Hexagonal PtAl6Ge2 from first principles

The starting structure is a calculated one from the Alexandria database (agm002249358).

The geometry is from PBEsol (our DFT code, 420 eV cutoff) under symmetry constraints. Values from the machine-learned potential PET-OMAD-S and r2SCAN (our DFT code) follow a separate relaxation.

Computing times, on virtual CPUs of a shared AMD EPYC server
Method | k-points | One run
PBEsol (our DFT code) | 6×6×8 | 25 s on 1 CPU
r2SCAN (our DFT code) | 6×6×8 | 51 s on 1 CPU
OFR2 (VASP) | 6×6×8 | not given
HSE06 (our DFT code) | 6×6×8 | 86 s on 4 CPUs
HISS (our DFT code) | 6×6×8 | 90 s on 4 CPUs
PET-OMAD-S | n/a | under 1 s on 1 CPU
One run is the wall time to compute the 9-atom cell from scratch, at fixed geometry with those k-points, plus any analysis of its bands, orbitals and charges, which differs between methods.

The resistivity is only the part that phonons cause in a perfect, ordered crystal, by the Boltzmann equation with harmonic phonons and no thermal expansion. In tests, half of 74 compounds measured 1.1 to 2 times r2SCAN's value, or 1.2 to 2.1 times PBEsol's, in part from their defects. A quarter measured more, carbides often several times as much, and a few about a third less than was computed. Spin-orbit coupling is left out, and can matter with Pt: in tests with Ta, W, Re, Ir and Pt, leaving it out put the resistivity 4 to 36% low. The mean over directions is the inverse of the mean conductivity, and is near a polycrystal's value.

Hexagonal, P-62m (No. 189), with a = 6.653 Å, c = 3.929 Å
Al 3f (0, 0.3889, 0), 3g (0, 0.7493, 1/2)
Ge 2d (1/3, 2/3, 1/2)
Pt 1a (0, 0, 0)

Property | PBEsol | PET-OMAD-S | r2SCAN
Formation energy (eV/atom) | −0.285 | −0.264 | −0.244
Volume per atom (Å³) | 16.73 | 16.67 | 16.79
Resistivity from phonons at 300 K (mean over directions), in μΩ cm | 24.1 | n/a | n/a
Bulk modulus (GPa) | 95 | 92 | n/a

It has no band gap in PBEsol. It has none in HSE06 or HISS either.

At 0 K, PBEsol finds no imaginary vibration in a supercell of 108 atoms, though r2SCAN finds an imaginary vibration in a supercell of 486 atoms, which may only come from too few k-points.